Relaxed structures: CaScCuS2Te

One point defect at a time was put into CaScCuS2Te: Ca vacancy; Cu vacancy; Cu interstitial. The perfect cell has 36 atoms. Its lattice was held, and the atoms relaxed.

A neutral Ca vacancy in CaScCuS2Te (Cmcm), 36-atom cell, relaxed in r2SCAN:
{"group": "Amm2", "cell": {"a": 10.495, "b": 11.508, "c": 13.495}, "sites": [["Ca", "2a", 0, 0, 0.5341], ["Ca", "4d", 0, 0.1673, 0.0355], ["Ca", "4e", 0.5, 0.1735, 0.6307], ["Cu", "2a", 0, 0, 0.851], ["Cu", "2b", 0.5, 0, 0.8167], ["Cu", "4d", 0, 0.1671, 0.3505], ["Cu", "4e", 0.5, 0.1698, 0.3146], ["S", "4c", 0.1728, 0, 0.9524], ["S", "4c", 0.3266, 0, 0.7153], ["S", "8f", 0.1742, 0.1653, 0.4515], ["S", "8f", 0.3227, 0.1725, 0.2177], ["Sc", "4c", 0.2562, 0, 0.3261], ["Sc", "8f", 0.2534, 0.1676, 0.8347], ["Te", "2a", 0, 0, 0.2246], ["Te", "2b", 0.5, 0, 0.4392], ["Te", "4d", 0, 0.1662, 0.7256], ["Te", "4e", 0.5, 0.1637, 0.9436]]}

A neutral Ca vacancy in CaScCuS2Te (Cmcm), 36-atom cell, relaxed in PBEsol:
{"group": "Amm2", "cell": {"a": 10.301, "b": 11.361, "c": 13.389}, "sites": [["Ca", "2a", 0, 0, 0.5336], ["Ca", "4d", 0, 0.1674, 0.0346], ["Ca", "4e", 0.5, 0.1726, 0.6313], ["Cu", "2a", 0, 0, 0.8519], ["Cu", "2b", 0.5, 0, 0.8153], ["Cu", "4d", 0, 0.1668, 0.3516], ["Cu", "4e", 0.5, 0.1709, 0.3143], ["S", "4c", 0.1748, 0, 0.9535], ["S", "4c", 0.3245, 0, 0.714], ["S", "8f", 0.1762, 0.1651, 0.4526], ["S", "8f", 0.3215, 0.1719, 0.2162], ["Sc", "4c", 0.256, 0, 0.3263], ["Sc", "8f", 0.2537, 0.1677, 0.8346], ["Te", "2a", 0, 0, 0.2237], ["Te", "2b", 0.5, 0, 0.4399], ["Te", "4d", 0, 0.1665, 0.725], ["Te", "4e", 0.5, 0.1628, 0.945]]}

A neutral Cu vacancy in CaScCuS2Te (Cmcm), 36-atom cell, relaxed in r2SCAN:
{"group": "Amm2", "cell": {"a": 10.495, "b": 11.508, "c": 13.495}, "sites": [["Ca", "2a", 0, 0, 0.5384], ["Ca", "2b", 0.5, 0, 0.1296], ["Ca", "4d", 0, 0.1674, 0.0348], ["Ca", "4e", 0.5, 0.1636, 0.6329], ["Cu", "2a", 0, 0, 0.8499], ["Cu", "4d", 0, 0.165, 0.3514], ["Cu", "4e", 0.5, 0.17, 0.3176], ["S", "4c", 0.1738, 0, 0.9515], ["S", "4c", 0.3251, 0, 0.7155], ["S", "8f", 0.1748, 0.167, 0.4515], ["S", "8f", 0.3257, 0.1661, 0.2159], ["Sc", "4c", 0.2502, 0, 0.334], ["Sc", "8f", 0.2531, 0.1633, 0.8316], ["Te", "2a", 0, 0, 0.2244], ["Te", "2b", 0.5, 0, 0.4408], ["Te", "4d", 0, 0.1679, 0.7255], ["Te", "4e", 0.5, 0.1604, 0.9401]]}

A neutral Cu vacancy in CaScCuS2Te (Cmcm), 36-atom cell, relaxed in PBEsol:
{"group": "Amm2", "cell": {"a": 10.301, "b": 11.361, "c": 13.389}, "sites": [["Ca", "2a", 0, 0, 0.5377], ["Ca", "2b", 0.5, 0, 0.1308], ["Ca", "4d", 0, 0.1671, 0.034], ["Ca", "4e", 0.5, 0.1641, 0.6333], ["Cu", "2a", 0, 0, 0.8505], ["Cu", "4d", 0, 0.1652, 0.3524], ["Cu", "4e", 0.5, 0.1701, 0.3168], ["S", "4c", 0.1754, 0, 0.9524], ["S", "4c", 0.3252, 0, 0.7155], ["S", "8f", 0.1768, 0.1671, 0.4527], ["S", "8f", 0.3239, 0.166, 0.2147], ["Sc", "4c", 0.2499, 0, 0.3338], ["Sc", "8f", 0.2519, 0.1639, 0.8314], ["Te", "2a", 0, 0, 0.2237], ["Te", "2b", 0.5, 0, 0.4416], ["Te", "4d", 0, 0.1681, 0.7244], ["Te", "4e", 0.5, 0.1588, 0.9401]]}

A neutral Cu interstitial in CaScCuS2Te (Cmcm), 36-atom cell, relaxed in r2SCAN:
37
Lattice="5.754 -6.7473 0 -5.754 -6.7473 0 0 0 -10.4947" pbc="T T T"
S -3.818 -5.148 -9.709
S -0.018 -5.148 -9.709
S 3.836 -5.104 -9.731
Ca 0.048 -10.739 -7.954
Ca 1.87 -3.992 -7.954
Te -1.918 -8.237 -7.884
Te 1.944 -8.156 -7.858
Cu -3.814 -6.506 -7.872
Cu -0.022 -6.506 -7.872
Cu 3.836 -6.406 -7.861
Ca -1.918 -3.984 -7.889
Te -0.026 -1.408 -7.858
S -3.833 -5.126 -6.058
S -0.003 -5.126 -6.058
S 3.836 -5.043 -5.986
Cu -1.918 -9.52 -5.571
Sc -5.721 -6.751 -5.249
Sc 1.885 -6.751 -5.249
Sc -1.918 -6.664 -5.24
S -3.769 -8.433 -4.469
S -0.067 -8.433 -4.469
S 3.836 -8.324 -4.459
Te 0.051 -12.075 -2.644
Ca 1.928 -9.479 -2.622
Cu -3.777 -7.046 -2.644
Cu -0.059 -7.046 -2.644
Cu 3.836 -6.967 -2.622
Te -1.918 -5.278 -2.625
Te 1.867 -5.328 -2.644
Ca -0.01 -2.731 -2.622
Ca -1.918 -9.606 -2.394
S -3.843 -8.357 -0.777
S 0.007 -8.357 -0.777
S 3.836 -8.344 -0.796
Sc -1.918 -6.718 -0.043
Sc 1.923 -6.743 -0.01
Sc 5.749 -6.743 -0.01

A neutral Cu interstitial in CaScCuS2Te (Cmcm), 36-atom cell, relaxed in PBEsol:
37
Lattice="5.6807 -6.6947 0 -5.6807 -6.6947 0 0 0 -10.3011" pbc="T T T"
S 3.787 -5.046 -9.565
S -3.77 -5.091 -9.546
S -0.018 -5.091 -9.546
Ca 0.046 -10.671 -7.792
Te -1.894 -8.188 -7.761
Ca 1.847 -3.976 -7.792
Te 1.921 -8.104 -7.718
Cu -3.764 -6.451 -7.729
Cu -0.023 -6.451 -7.729
Cu 3.787 -6.348 -7.71
Ca -1.894 -3.962 -7.744
Te -0.028 -1.409 -7.718
S -3.782 -5.077 -5.93
S -0.005 -5.077 -5.93
S 3.787 -5.005 -5.844
Cu -1.894 -9.451 -5.468
Sc -5.645 -6.706 -5.153
Sc 1.858 -6.706 -5.153
Sc -1.894 -6.628 -5.154
S -3.728 -8.387 -4.403
S -0.059 -8.387 -4.403
S 3.787 -8.274 -4.389
Te 0.055 -11.966 -2.602
Ca 1.905 -9.39 -2.564
Cu -3.725 -6.996 -2.6
Cu -0.062 -6.996 -2.6
Cu 3.787 -6.913 -2.571
Te 1.838 -5.272 -2.602
Te -1.894 -5.222 -2.585
Ca -0.011 -2.695 -2.564
Ca -1.894 -9.518 -2.351
S 3.787 -8.286 -0.762
S -3.797 -8.298 -0.744
S 0.009 -8.298 -0.744
Sc -0.004 -13.377 -0.011
Sc -1.894 -6.662 -0.046
Sc 1.898 -6.682 -0.011
